Relaxed structures from a DFT study of interstitial Ti in Te (P3121)

They can include metastable forms and reference structures, such as a clean host or a free molecule. Learned potentials proposed many of the starting structures, and made any amorphous part.

A periodic cell (Te54Ti, charge +4), relaxed in r2SCAN+rVV10:
55
Lattice="-13.4167 0 0 -6.7084 -11.6192 0 -6.7084 3.8731 11.8911" pbc="T T T"
Te -5.218 -8.531 0.018
Te -16.162 -4.857 0.002
Te -11.832 -4.924 0.016
Te -9.503 -1.244 0.035
Te -5.064 -1.062 0.042
Ti -16.489 -10.137 0.621
Te -12.329 -7.727 2.018
Te -7.887 -7.712 2.01
Te -10.027 -3.889 2.019
Te -5.467 -3.915 1.972
Te -14.404 -3.791 2.012
Te -12.2 0.01 1.954
Te -3.269 0.028 2.003
Te -16.776 -7.656 2.075
Te -7.633 0 2.061
Te -7.233 -2.899 3.941
Te -16.223 -2.763 3.933
Te -13.985 1.144 3.942
Te -14.082 -6.694 3.953
Te -9.642 -6.749 3.966
Te -11.751 -2.854 4.006
Te -9.484 0.918 4.022
Te -5.037 1.053 3.971
Te -18.673 -6.552 4.094
Te -22.885 -8.906 5.921
Te -20.664 -4.976 5.934
Te -14.03 -1.033 5.899
Te -14.041 -8.815 5.954
Te -18.538 -8.737 6.049
Te -11.858 -4.979 5.982
Te -16.261 -4.86 5.969
Te -9.529 -1.217 6.003
Te -18.474 -1.062 5.99
Te -20.873 -7.897 7.706
Te -12.285 -7.726 7.931
Te -14.495 -3.799 7.928
Te -12.176 -0.041 7.879
Te -16.634 -7.686 7.997
Te -10.007 -3.948 7.966
Te -18.876 -3.838 7.954
Te -16.666 0.003 7.95
Te -7.679 -0.035 7.951
Te -20.758 -2.725 9.782
Te -11.726 -2.645 9.802
Te -23.006 -6.844 9.858
Te -18.444 -6.717 9.903
Te -14.024 -6.631 9.896
Te -16.275 -2.792 9.884
Te -13.906 1.006 9.851
Te -18.459 1.058 9.903
Te -9.454 1.065 9.902
Te -20.732 -4.931 11.814
Te -7.316 2.844 11.848
Te -16.311 -4.936 11.889
Te -13.985 -1.081 11.865

A periodic cell (Te54Ti, charge +2), relaxed in r2SCAN+rVV10:
55
Lattice="-13.4167 0 0 -6.7084 -11.6192 0 -6.7084 3.8731 11.8911" pbc="T T T"
Te -9.579 -8.848 0.013
Te -13.918 -0.997 0.008
Te -5.065 -1.036 0.05
Te -11.809 -5.008 0.058
Te -9.514 -1.239 0.249
Ti -16.33 -10.187 0.3
Te -7.848 -7.77 2.014
Te -16.752 -7.717 1.999
Te -5.49 -3.895 1.985
Te -14.407 -3.803 2.01
Te -12.057 0.019 2.004
Te -3.241 0.031 2.019
Te -12.28 -7.783 2.053
Te -10.018 -4.138 2.085
Te -7.818 0.076 2.17
Te -16.201 -2.768 3.94
Te -13.969 1.131 3.928
Te -9.64 -6.782 3.963
Te -18.583 -6.695 4.028
Te -14.027 -6.719 3.966
Te -11.714 -2.917 3.983
Te -7.234 -2.936 3.959
Te -4.978 1.052 4.006
Te -9.641 1.053 4.114
Te -14.088 -8.87 5.947
Te -13.999 -1.015 5.903
Te -22.931 -8.931 5.978
Te -18.587 -8.829 6.002
Te -20.675 -5.035 5.95
Te -11.836 -4.987 5.967
Te -16.261 -4.905 5.966
Te -18.46 -1.081 6.008
Te -9.591 -1.142 6.05
Te -21.087 -7.807 7.894
Te -12.259 -7.794 7.89
Te -16.682 -7.731 7.93
Te -18.915 -3.852 7.943
Te -14.508 -3.827 7.93
Te -9.998 -3.69 7.867
Te -12.237 0.097 7.911
Te -16.682 -0.024 7.982
Te -7.722 0.04 7.975
Te -23.123 -6.539 9.554
Te -20.754 -2.692 9.77
Te -11.728 -2.571 9.754
Te -18.427 -6.734 9.887
Te -13.954 -6.68 9.885
Te -16.26 -2.826 9.898
Te -18.426 1.036 9.942
Te -13.985 1.089 9.903
Te -9.474 1.15 9.916
Te -20.662 -4.914 11.755
Te -11.87 -4.733 11.815
Te -13.981 -1.059 11.882
Te -22.877 -0.951 11.888

A periodic cell (Te54Ti, charge +2, atomic moments summing to 1.5 μB), relaxed in r2SCAN+rVV10:
55
Lattice="-13.4167 0 0 -6.7084 -11.6192 0 -6.7084 3.8731 11.8911" pbc="T T T"
Te -9.57 -8.807 0.013
Te -5.224 -8.486 0.005
Te -11.81 -4.976 0.033
Te -5.04 -1.062 0.022
Te -9.507 -1.283 0.131
Ti -16.471 -10.085 0.544
Te -12.292 -7.749 2.04
Te -7.85 -7.708 2.025
Te -16.758 -7.55 2.028
Te -5.489 -3.891 1.985
Te -14.419 -3.802 1.991
Te -12.15 -0.006 1.951
Te -3.249 0.022 2.003
Te -10.002 -4.019 2.056
Te -7.702 -0.072 2.058
Te -16.215 -2.778 3.928
Te -13.959 1.136 3.915
Te -14.042 -6.694 3.966
Te -9.621 -6.743 3.982
Te -11.727 -2.904 3.993
Te -7.242 -2.93 3.965
Te -9.52 0.916 4.007
Te -5.004 1.036 3.975
Te -18.59 -6.651 4.054
Te -14.063 -8.841 5.949
Te -14.011 -1.009 5.89
Te -22.879 -8.88 5.981
Te -18.522 -8.819 5.996
Te -20.705 -5.02 5.984
Te -11.841 -4.994 5.98
Te -16.265 -4.896 5.963
Te -9.539 -1.206 6.01
Te -18.456 -1.081 5.982
Te -21.035 -7.777 7.885
Te -12.289 -7.766 7.905
Te -16.67 -7.716 7.934
Te -14.498 -3.809 7.922
Te -12.204 0.047 7.888
Te -7.712 -0.012 7.94
Te -18.923 -3.862 7.957
Te -10.005 -3.877 7.961
Te -16.672 -0.011 7.961
Te -23.108 -6.733 9.77
Te -20.749 -2.743 9.822
Te -11.749 -2.6 9.79
Te -18.437 -6.716 9.885
Te -13.99 -6.634 9.886
Te -16.261 -2.805 9.888
Te -18.44 1.028 9.918
Te -13.949 1.087 9.862
Te -9.473 1.12 9.864
Te -20.673 -4.945 11.824
Te -7.284 2.866 11.849
Te -13.987 -1.038 11.866
Te -9.474 -0.953 11.865

A periodic cell (Te54Ti), relaxed in r2SCAN+rVV10:
55
Lattice="-13.4167 0 0 -6.7084 -11.6192 0 -6.7084 3.8731 11.8911" pbc="T T T"
Te -9.539 -8.835 0.001
Te -13.939 -1.12 0.038
Te -18.556 -8.783 0.117
Ti -16.509 -10.19 1.559
Te -10.008 -3.909 1.941
Te -7.616 -0.14 1.858
Te -12.375 -7.812 1.964
Te -7.792 -7.733 1.99
Te -16.804 -7.453 2.024
Te -14.412 -3.855 1.986
Te -5.6 -3.836 1.999
Te -3.229 -0.011 1.958
Te -12.156 -0.117 2.154
Te -14.032 -6.688 3.924
Te -9.588 -6.706 3.91
Te -16.202 -2.783 3.934
Te -7.421 -2.664 3.892
Te -5.052 1.015 3.896
Te -11.738 -2.898 3.956
Te -14.005 1.119 4.005
Te -18.708 -6.47 4.06
Te -16.361 -10.249 4.157
Te -22.9 -8.868 5.888
Te -18.494 -1.123 5.921
Te -13.983 -1.051 5.943
Te -14.021 -8.85 5.992
Te -18.583 -8.689 5.987
Te -11.792 -5.022 5.96
Te -16.229 -4.878 5.958
Te -7.396 -4.934 5.952
Te -9.545 -1.189 6.002
Te -20.976 -7.808 7.776
Te -12.184 -7.795 7.939
Te -16.635 -7.697 7.918
Te -19.04 -3.887 7.941
Te -14.415 -3.851 7.936
Te -9.951 -3.852 7.881
Te -16.724 -0.058 7.911
Te -7.72 -0.059 7.909
Te -12.131 -0.025 7.9
Te -22.847 -6.551 9.625
Te -13.919 1.087 9.789
Te -18.409 -6.75 9.867
Te -13.912 -6.745 9.92
Te -20.807 -2.816 9.865
Te -16.218 -2.842 9.872
Te -11.735 -2.749 9.861
Te -18.494 0.983 9.862
Te -9.444 1.131 9.88
Te -16.215 3.026 11.744
Te -11.602 2.697 11.82
Te -20.846 -5.11 11.867
Te -18.515 -1.121 11.887
Te -14.01 -1.043 11.861
Te -9.523 -1.001 11.87

A periodic cell (Te54Ti, atomic moments summing to 1.4 μB), relaxed in r2SCAN+rVV10:
55
Lattice="-13.4167 0 0 -6.7084 -11.6192 0 -6.7084 3.8731 11.8911" pbc="T T T"
Te -13.938 -1.032 0.013
Te -5.142 -8.788 0.052
Ti -16.549 -10.293 1.589
Te -10.034 -3.893 1.941
Te -7.587 -0.146 1.918
Te -12.353 -7.82 1.957
Te -7.803 -7.736 1.972
Te -5.53 -3.861 1.971
Te -14.414 -3.84 1.988
Te -3.217 0.017 1.968
Te -16.794 -7.533 2.064
Te -12.2 -0.054 2.178
Te -14.03 -6.748 3.939
Te -9.614 -6.71 3.885
Te -16.209 -2.798 3.932
Te -7.322 -2.804 3.91
Te -5.095 1.018 3.892
Te -11.749 -2.896 3.957
Te -14.124 1.182 4.026
Te -18.65 -6.551 4.057
Te -9.664 1.291 4.255
Te -9.582 -8.854 5.82
Te -18.498 -1.102 5.917
Te -14.041 -1.005 5.932
Te -14.011 -8.863 5.976
Te -18.656 -8.69 5.997
Te -11.809 -5.006 5.956
Te -16.228 -4.9 5.961
Te -7.361 -4.943 5.952
Te -9.535 -1.152 5.995
Te -20.971 -7.774 7.785
Te -16.545 -7.695 7.935
Te -12.098 -7.744 7.949
Te -18.982 -3.877 7.948
Te -14.416 -3.827 7.92
Te -9.958 -3.848 7.9
Te -16.738 -0.012 7.902
Te -12.181 0.02 7.885
Te -7.702 -0.028 7.92
Te -22.86 -6.614 9.662
Te -18.375 -6.751 9.847
Te -13.929 1.088 9.812
Te -13.907 -6.714 9.883
Te -20.765 -2.879 9.887
Te -16.224 -2.831 9.86
Te -11.71 -2.772 9.857
Te -18.516 1.01 9.857
Te -9.454 1.151 9.864
Te -16.272 -4.964 11.849
Te -11.594 2.742 11.813
Te -16.209 3.004 11.761
Te -20.848 -5.156 11.87
Te -18.538 -1.102 11.875
Te -14.005 -1.024 11.856
Te -9.487 -0.956 11.854

A periodic cell (Te54Ti, charge -2), relaxed in r2SCAN+rVV10:
55
Lattice="-13.4167 0 0 -6.7084 -11.6192 0 -6.7084 3.8731 11.8911" pbc="T T T"
Te -11.699 -4.921 0.029
Te -9.415 -1.048 0.169
Ti -17.302 -10.253 1.07
Te -14.57 -3.964 1.889
Te -16.411 -7.749 1.961
Te -7.764 -7.706 2.038
Te -5.504 -3.857 1.967
Te -12.554 -0.211 2.026
Te -3.292 0.021 1.979
Te -11.966 -7.593 2.063
Te -9.898 -3.81 2.058
Te -7.547 0.151 2.064
Te -16.225 -10.289 3.856
Te -18.416 -6.811 3.88
Te -16.262 -2.934 3.898
Te -11.701 -2.675 3.919
Te -9.466 -6.581 4.005
Te -13.686 -6.454 3.954
Te -7.224 -2.848 3.964
Te -4.999 1.052 3.974
Te -14.228 1.126 4.132
Te -18.367 -8.921 5.781
Te -20.724 -5.159 5.932
Te -16.255 -5.043 5.928
Te -14.097 -1.08 5.934
Te -22.839 -8.867 6.038
Te -13.859 -8.696 5.975
Te -11.746 -4.885 6.015
Te -18.514 -1.182 5.976
Te -9.568 -1.091 5.969
Te -20.953 -7.741 7.792
Te -16.484 -7.62 7.938
Te -18.857 -3.859 7.9
Te -14.402 -3.767 7.914
Te -16.612 -0.006 7.947
Te -12.014 0.098 7.884
Te -7.782 0.05 7.882
Te -12.2 -7.702 8.025
Te -9.962 -3.85 8.016
Te -13.876 1.193 9.712
Te -14.259 -6.81 9.83
Te -18.419 -6.613 9.804
Te -16.178 -2.736 9.835
Te -9.644 1.071 9.774
Te -20.574 -2.786 9.868
Te -11.748 -2.737 9.871
Te -18.388 1.063 9.922
Te -23.039 -6.535 10.356
Te -7.722 2.326 11.714
Te -12.53 -5.11 11.835
Te -9.805 -1.513 11.842
Te -14.015 -0.947 11.83
Te -11.764 2.865 11.841
Te -20.524 -4.864 11.887
Te -16.303 -4.881 11.856

A periodic cell (Te54Ti, charge -4), relaxed in r2SCAN+rVV10:
55
Lattice="-13.4167 0 0 -6.7084 -11.6192 0 -6.7084 3.8731 11.8911" pbc="T T T"
Te -11.852 -5.008 0.032
Te -5.118 -0.924 0.021
Te -14.039 -9.014 0.124
Ti -16.25 -10.073 1.438
Te -7.665 -7.628 1.95
Te -14.472 -3.74 1.911
Te -5.578 -3.739 1.95
Te -9.955 -3.596 1.932
Te -3.151 0.129 1.947
Te -12.02 0.034 2.016
Te -11.945 -7.45 2.131
Te -16.525 -7.387 2.169
Te -7.401 0.101 2.378
Te -9.425 -6.49 3.889
Te -16.263 -2.771 3.893
Te -7.325 -2.751 3.948
Te -11.703 -2.633 3.878
Te -13.978 1.08 3.898
Te -18.594 -6.614 4.022
Te -13.757 -6.448 3.953
Te -4.815 1.259 3.985
Te -9.337 1.27 4.154
Te -9.668 -9.078 5.856
Te -7.471 -5.257 5.876
Te -11.849 -5.088 5.914
Te -16.26 -4.846 5.887
Te -14.042 -1.003 5.88
Te -14.006 -8.89 5.991
Te -18.523 -8.795 5.952
Te -18.7 -1.306 6.026
Te -9.709 -1.395 6.063
Te -21.114 -7.836 7.831
Te -12.187 -7.847 7.934
Te -10.016 -3.971 7.936
Te -19.012 -3.885 7.946
Te -14.376 -3.731 7.931
Te -7.797 -0.133 7.905
Te -16.828 -0.015 7.896
Te -16.541 -7.663 7.965
Te -12.123 0.107 7.964
Te -22.991 -6.67 9.643
Te -14.145 -6.957 9.789
Te -18.394 -6.566 9.826
Te -16.163 -2.647 9.826
Te -9.713 0.849 9.808
Te -18.665 0.973 9.828
Te -13.991 1.28 9.785
Te -11.798 -3.023 9.894
Te -20.747 -2.937 9.912
Te -25.31 -5.453 11.843
Te -9.78 -1.356 11.816
Te -14.034 -0.957 11.821
Te -7.593 2.399 11.778
Te -16.392 2.981 11.827
Te -16.214 -4.829 11.859

A periodic cell (Te54Ti, charge -3, atomic moments summing to 0.7 μB), relaxed in r2SCAN+rVV10:
55
Lattice="-13.4167 0 0 -6.7084 -11.6192 0 -6.7084 3.8731 11.8911" pbc="T T T"
Te -11.809 -4.972 0.032
Te -5.126 -0.958 0.022
Te -14.056 -8.965 0.06
Ti -16.276 -10.054 1.432
Te -14.477 -3.762 1.91
Te -9.956 -3.676 1.943
Te -7.659 -7.677 1.959
Te -5.574 -3.782 1.962
Te -12.031 0.032 1.999
Te -3.185 0.087 1.963
Te -12.002 -7.532 2.111
Te -16.533 -7.371 2.142
Te -7.482 0.094 2.398
Te -9.452 -6.615 3.9
Te -13.764 -6.457 3.936
Te -16.259 -2.803 3.896
Te -11.711 -2.631 3.851
Te -13.967 1.06 3.91
Te -18.587 -6.624 4.015
Te -7.336 -2.83 3.958
Te -4.85 1.185 4.009
Te -9.38 1.317 4.162
Te -23.046 -9.061 5.876
Te -7.455 -5.24 5.886
Te -11.845 -5.047 5.891
Te -16.261 -4.872 5.896
Te -14.039 -1.02 5.881
Te -18.527 -8.792 5.96
Te -13.999 -8.846 5.989
Te -9.694 -1.332 6.034
Te -18.62 -1.271 6.051
Te -21.08 -7.825 7.824
Te -12.19 -7.824 7.943
Te -18.995 -3.872 7.943
Te -10.045 -3.893 7.908
Te -14.363 -3.753 7.93
Te -7.816 -0.11 7.919
Te -16.76 -0.008 7.934
Te -16.534 -7.635 7.983
Te -12.114 0.117 7.957
Te -22.965 -6.617 9.615
Te -14.131 -6.931 9.818
Te -18.401 -6.589 9.843
Te -16.156 -2.712 9.835
Te -9.719 0.902 9.808
Te -13.976 1.24 9.795
Te -11.818 -2.956 9.886
Te -20.771 -2.895 9.899
Te -18.636 0.984 9.853
Te -25.33 -5.415 11.844
Te -9.791 -1.33 11.807
Te -14.033 -1.001 11.835
Te -7.595 2.403 11.779
Te -16.337 3.08 11.766
Te -16.222 -4.885 11.871

A periodic cell (Te54Ti, charge -1, atomic moments summing to 0.7 μB), relaxed in r2SCAN+rVV10:
55
Lattice="-13.4167 0 0 -6.7084 -11.6192 0 -6.7084 3.8731 11.8911" pbc="T T T"
Te -13.85 -8.716 0.041
Te -11.7 -4.917 0.042
Te -9.397 -1.053 0.13
Ti -17.241 -10.238 1.003
Te -16.421 -7.728 1.948
Te -14.57 -3.955 1.917
Te -7.759 -7.702 2.042
Te -5.497 -3.856 1.982
Te -12.502 -0.22 1.995
Te -3.289 0.018 1.98
Te -7.517 0.111 2.049
Te -11.994 -7.602 2.089
Te -9.895 -3.822 2.051
Te -16.2 -10.341 3.8
Te -18.414 -6.766 3.884
Te -16.249 -2.899 3.919
Te -11.705 -2.738 3.939
Te -9.465 -6.599 4.012
Te -13.728 -6.487 3.984
Te -7.22 -2.835 3.974
Te -14.141 1.093 4.039
Te -4.998 1.053 3.971
Te -18.378 -8.869 5.813
Te -20.708 -5.104 5.949
Te -14.072 -1.068 5.91
Te -22.861 -8.844 6.017
Te -13.912 -8.727 5.983
Te -16.259 -5.011 5.96
Te -11.765 -4.915 6.016
Te -18.496 -1.142 5.978
Te -9.585 -1.102 5.96
Te -20.927 -7.767 7.755
Te -16.506 -7.623 7.945
Te -18.877 -3.831 7.931
Te -14.429 -3.774 7.923
Te -16.627 0.024 7.947
Te -7.798 0.033 7.883
Te -12.06 0.073 7.856
Te -12.24 -7.716 8.011
Te -9.973 -3.849 8.021
Te -13.876 1.154 9.738
Te -14.25 -6.806 9.836
Te -18.424 -6.625 9.819
Te -9.627 1.053 9.797
Te -20.617 -2.766 9.893
Te -16.188 -2.739 9.858
Te -11.752 -2.731 9.872
Te -18.402 1.052 9.92
Te -23.019 -6.581 10.235
Te -7.722 2.369 11.729
Te -12.481 -5.077 11.824
Te -16.307 -4.871 11.88
Te -9.777 -1.463 11.869
Te -14.004 -0.965 11.852
Te -11.772 2.85 11.851

A periodic cell (Te54Ti, charge -1, atomic moments summing to 2.1 μB), relaxed in r2SCAN+rVV10:
55
Lattice="-13.4167 0 0 -6.7084 -11.6192 0 -6.7084 3.8731 11.8911" pbc="T T T"
Te -16.347 -5.145 0.04
Te -11.758 -4.944 0.047
Te -13.973 -8.828 0.07
Te -9.441 -1.08 0.076
Ti -17.044 -10.164 0.992
Te -7.713 -7.706 1.995
Te -16.432 -7.641 2.041
Te -14.498 -3.869 1.967
Te -9.934 -3.852 2.046
Te -5.529 -3.852 1.979
Te -12.432 -0.092 1.966
Te -3.278 0.009 1.97
Te -7.569 0.08 2.033
Te -12.034 -7.65 2.109
Te -16.244 -10.294 3.893
Te -18.489 -6.706 3.866
Te -16.277 -2.864 3.934
Te -9.464 -6.656 4.004
Te -13.748 -6.537 4.015
Te -11.725 -2.796 3.971
Te -7.274 -2.823 3.957
Te -5.036 1.032 3.959
Te -14.176 1.124 3.969
Te -18.438 -8.833 5.803
Te -16.281 -4.966 5.943
Te -14.078 -1.003 5.893
Te -9.568 -1.023 5.924
Te -22.893 -8.801 6.008
Te -13.888 -8.689 5.997
Te -20.736 -5.024 5.955
Te -11.761 -4.904 6.015
Te -18.503 -1.109 5.965
Te -20.831 -7.82 7.761
Te -16.467 -7.722 7.932
Te -14.453 -3.816 7.922
Te -12.109 0.028 7.854
Te -7.771 0.004 7.899
Te -12.129 -7.706 8.037
Te -18.924 -3.857 7.968
Te -9.931 -3.862 8.02
Te -16.651 0.015 7.95
Te -14.245 -6.833 9.815
Te -18.429 -6.749 9.809
Te -9.603 0.975 9.847
Te -13.909 1.097 9.761
Te -20.671 -2.836 9.936
Te -16.223 -2.795 9.877
Te -11.748 -2.771 9.887
Te -18.432 1.017 9.921
Te -22.998 -6.686 10.073
Te -12.355 -4.963 11.73
Te -7.579 2.575 11.77
Te -11.761 2.782 11.839
Te -16.33 -4.905 11.872
Te -14.042 -0.994 11.852

A periodic cell (Te54Ti, charge +1, atomic moments summing to 0.8 μB), relaxed in r2SCAN+rVV10:
55
Lattice="-13.4167 0 0 -6.7084 -11.6192 0 -6.7084 3.8731 11.8911" pbc="T T T"
Te -5.12 -8.718 0.082
Ti -16.531 -10.277 1.578
Te -10.04 -3.9 1.944
Te -7.629 -0.162 1.859
Te -12.367 -7.807 1.966
Te -7.814 -7.725 1.982
Te -5.535 -3.867 1.978
Te -14.414 -3.843 1.99
Te -3.236 0.001 1.958
Te -16.79 -7.511 2.065
Te -12.229 -0.09 2.135
Te -14.04 -6.716 3.94
Te -9.597 -6.694 3.901
Te -16.208 -2.782 3.928
Te -7.327 -2.78 3.902
Te -5.057 1.01 3.895
Te -11.749 -2.897 3.96
Te -14.046 1.142 4.02
Te -18.659 -6.52 4.055
Te -9.644 1.296 4.218
Te -22.917 -8.834 5.877
Te -7.354 -4.905 5.943
Te -18.474 -1.098 5.919
Te -14.012 -1.036 5.937
Te -13.998 -8.829 6.002
Te -18.593 -8.669 6
Te -11.8 -4.995 5.952
Te -16.237 -4.876 5.952
Te -9.518 -1.14 5.978
Te -21.021 -7.772 7.789
Te -12.172 -7.759 7.939
Te -16.646 -7.688 7.92
Te -18.987 -3.874 7.949
Te -9.951 -3.864 7.882
Te -14.442 -3.842 7.922
Te -16.717 -0.03 7.909
Te -12.163 -0.027 7.898
Te -7.696 -0.037 7.913
Te -22.86 -6.622 9.677
Te -11.704 -2.787 9.844
Te -18.511 0.985 9.848
Te -13.916 1.029 9.834
Te -18.428 -6.748 9.873
Te -13.925 -6.696 9.897
Te -20.773 -2.842 9.868
Te -16.233 -2.833 9.871
Te -9.445 1.126 9.862
Te -16.226 2.955 11.744
Te -11.609 2.718 11.82
Te -20.833 -5.098 11.877
Te -16.266 -4.948 11.879
Te -18.536 -1.114 11.882
Te -14.008 -1.056 11.865
Te -9.48 -0.962 11.861
Te -20.668 2.818 11.873

A periodic cell (Te54Ti, charge +1, atomic moments summing to 2.2 μB), relaxed in r2SCAN+rVV10:
55
Lattice="-13.4167 0 0 -6.7084 -11.6192 0 -6.7084 3.8731 11.8911" pbc="T T T"
Te -14.081 -8.979 0.02
Te -11.818 -4.966 -0.001
Ti -16.692 -10.26 1.467
Te -12.32 -7.782 1.973
Te -7.818 -7.738 1.962
Te -16.819 -7.512 1.99
Te -10.026 -3.888 1.96
Te -5.537 -3.856 1.987
Te -14.449 -3.83 1.986
Te -3.24 0.025 1.981
Te -12.273 -0.086 2.106
Te -7.608 -0.081 2.061
Te -14.021 -6.706 3.934
Te -9.589 -6.719 3.897
Te -16.216 -2.778 3.933
Te -7.304 -2.839 3.944
Te -5.022 1.042 3.935
Te -18.598 -6.59 4.009
Te -11.755 -2.875 3.953
Te -14.065 1.14 3.997
Te -9.422 1.169 4.158
Te -18.46 -8.781 5.909
Te -9.556 -8.849 5.861
Te -11.791 -4.972 5.942
Te -16.246 -4.888 5.949
Te -14.028 -1.019 5.94
Te -13.948 -8.801 6.005
Te -7.349 -4.966 5.956
Te -9.569 -1.159 6.018
Te -18.488 -1.091 5.95
Te -21.059 -7.809 7.796
Te -16.601 -7.698 7.908
Te -14.451 -3.831 7.917
Te -9.967 -3.837 7.891
Te -16.719 -0.001 7.926
Te -12.187 0.021 7.896
Te -7.729 -0.025 7.946
Te -12.152 -7.726 7.955
Te -18.99 -3.89 7.951
Te -22.808 -6.707 9.718
Te -18.408 -6.749 9.849
Te -11.714 -2.714 9.793
Te -13.932 1.058 9.847
Te -13.96 -6.695 9.881
Te -20.752 -2.895 9.904
Te -16.232 -2.825 9.865
Te -18.497 1.014 9.865
Te -9.472 1.152 9.857
Te -16.186 2.9 11.804
Te -16.276 -4.959 11.861
Te -11.893 -4.848 11.851
Te -14.005 -1.041 11.865
Te -9.521 -0.934 11.851
Te -11.685 2.787 11.864
Te -7.306 2.82 11.874

A periodic cell (Te54Ti, charge +3, atomic moments summing to 0.8 μB), relaxed in r2SCAN+rVV10:
55
Lattice="-13.4167 0 0 -6.7084 -11.6192 0 -6.7084 3.8731 11.8911" pbc="T T T"
Te -9.591 -8.82 0.012
Te -11.818 -4.953 0.035
Te -9.515 -1.23 0.127
Te -5.064 -1.055 0.05
Ti -16.384 -10.088 0.43
Te -12.289 -7.733 2.047
Te -7.873 -7.721 2.02
Te -16.777 -7.649 2.026
Te -5.466 -3.91 1.986
Te -14.415 -3.797 2.009
Te -12.131 0.013 1.969
Te -3.261 0.03 2.019
Te -10.017 -3.998 2.054
Te -7.73 -0.016 2.085
Te -7.229 -2.925 3.949
Te -16.222 -2.775 3.937
Te -13.969 1.12 3.931
Te -14.068 -6.702 3.953
Te -9.636 -6.739 3.969
Te -11.73 -2.884 4.001
Te -5.014 1.057 3.992
Te -18.617 -6.635 4.069
Te -9.547 0.932 4.055
Te -14.071 -8.84 5.947
Te -20.672 -5.005 5.947
Te -14.016 -1.032 5.902
Te -22.902 -8.901 5.953
Te -18.565 -8.802 6.025
Te -11.869 -4.998 5.975
Te -16.265 -4.889 5.969
Te -9.535 -1.195 6.022
Te -18.465 -1.063 5.998
Te -20.966 -7.827 7.787
Te -12.282 -7.759 7.897
Te -10.015 -3.89 7.949
Te -18.894 -3.839 7.949
Te -14.508 -3.808 7.932
Te -12.209 0.013 7.907
Te -16.663 -7.716 7.962
Te -16.671 0 7.968
Te -7.701 0.009 7.962
Te -23.037 -6.679 9.668
Te -20.748 -2.706 9.782
Te -11.749 -2.637 9.819
Te -18.432 -6.729 9.897
Te -13.991 -6.656 9.883
Te -16.271 -2.801 9.895
Te -13.944 1.037 9.882
Te -18.431 1.064 9.929
Te -9.473 1.107 9.903
Te -20.656 -4.9 11.794
Te -11.946 -4.708 11.871
Te -13.981 -1.076 11.875
Te -22.88 -0.969 11.888
Te -20.69 2.861 11.872

A periodic cell (Te54Ti, charge +4), relaxed in r2SCAN+rVV10:
55
Lattice="-13.4167 0 0 -6.7084 -11.6192 0 -6.7084 3.8731 11.8911" pbc="T T T"
Te -18.455 -8.825 0.008
Te -16.247 -4.978 0.014
Te -7.215 -4.847 0.036
Te -14.065 -1.068 0.068
Te -7.68 -7.824 1.927
Te -12.106 -0.095 1.861
Te -3.293 -0.036 1.92
Te -16.649 -7.736 2.003
Te -12.274 -7.737 1.974
Te -14.402 -3.924 1.982
Te -9.982 -3.866 1.954
Te -5.433 -3.814 2.001
Te -7.857 -0.006 1.954
Ti -9.319 -9.526 3.551
Te -18.427 -6.695 3.939
Te -9.515 -6.74 3.934
Te -11.726 -2.897 3.934
Te -9.542 1.03 3.942
Te -5.183 0.956 3.912
Te -14.005 -6.707 3.963
Te -16.14 -2.889 3.957
Te -7.23 -2.806 3.972
Te -13.681 0.91 4.121
Te -16.228 -4.962 5.934
Te -11.724 -4.998 5.947
Te -18.539 -1.167 5.917
Te -18.386 -8.757 6.007
Te -14.036 -8.839 5.967
Te -20.66 -4.926 5.985
Te -9.584 -1.113 5.967
Te -14.016 -1.25 6.13
Te -23.037 -8.897 6.222
Te -16.604 -7.702 7.94
Te -9.935 -3.898 7.937
Te -14.397 -3.846 7.937
Te -12.083 -0.062 7.921
Te -7.765 -0.032 7.929
Te -16.752 0.086 7.89
Te -20.964 -7.691 8.049
Te -12.317 -7.72 7.997
Te -18.914 -3.821 7.95
Te -18.519 -6.705 9.83
Te -14.022 -6.661 9.946
Te -22.913 -6.648 9.89
Te -20.71 -2.8 9.904
Te -11.719 -2.843 9.88
Te -16.189 -2.736 9.865
Te -9.512 1.001 9.879
Te -18.549 1.106 9.882
Te -13.886 1.095 9.906
Te -12.006 2.684 11.659
Te -16.29 -4.861 11.816
Te -18.471 -1.041 11.849
Te -20.748 -4.952 11.876
Te -16.342 2.812 11.881

A periodic cell (Te54Ti, charge +4), relaxed in r2SCAN+rVV10:
55
Lattice="-13.4167 0 0 -6.7084 -11.6192 0 -6.7084 3.8731 11.8911" pbc="T T T"
Te -14.139 -8.651 0.034
Te -14.041 -1.085 0.034
Te -9.541 -1.132 0.014
Te -5.173 -1.128 0.082
Te -16.638 -7.689 1.687
Te -7.635 -0.015 1.832
Te -12.12 -7.775 1.891
Te -7.868 -7.745 1.959
Te -14.413 -3.856 1.971
Te -5.553 -3.882 1.994
Te -9.959 -3.805 1.981
Te -12.286 0.011 1.979
Te -3.309 -0.046 2.003
Te -9.566 1.004 3.804
Te -9.604 -6.69 3.904
Te -18.558 -6.628 3.868
Te -13.757 -6.576 3.918
Te -16.218 -2.9 3.917
Te -7.309 -2.773 3.936
Te -11.754 -2.744 3.923
Te -5.062 0.984 3.94
Te -13.997 1.036 3.966
Ti -16.157 -7.862 4.373
Te -9.648 -8.835 5.938
Te -16.312 -5.008 5.938
Te -14.062 -1.091 5.938
Te -13.934 -8.732 5.97
Te -7.383 -4.855 5.956
Te -11.694 -4.798 5.987
Te -18.519 -1.086 5.963
Te -9.534 -0.985 5.975
Te -18.323 -8.713 6.065
Te -21.283 -7.746 7.873
Te -14.415 -3.891 7.939
Te -9.944 -3.718 7.925
Te -16.695 0.011 7.916
Te -12.276 -0.019 7.936
Te -7.736 0.13 7.895
Te -12.092 -7.605 8.032
Te -19.035 -3.822 7.958
Te -16.824 -7.529 8.14
Te -23.018 -6.747 9.844
Te -16.229 -2.801 9.844
Te -11.857 -2.792 9.833
Te -20.741 -2.643 9.872
Te -14.042 1.025 9.891
Te -18.449 1.068 9.888
Te -9.54 1.113 9.864
Te -18.669 -6.647 10.016
Te -13.944 -6.624 9.963
Te -11.956 -5.056 11.689
Te -9.544 -0.975 11.84
Te -16.342 -4.911 11.88
Te -14.097 -1.072 11.88
Te -18.45 -1.015 11.877
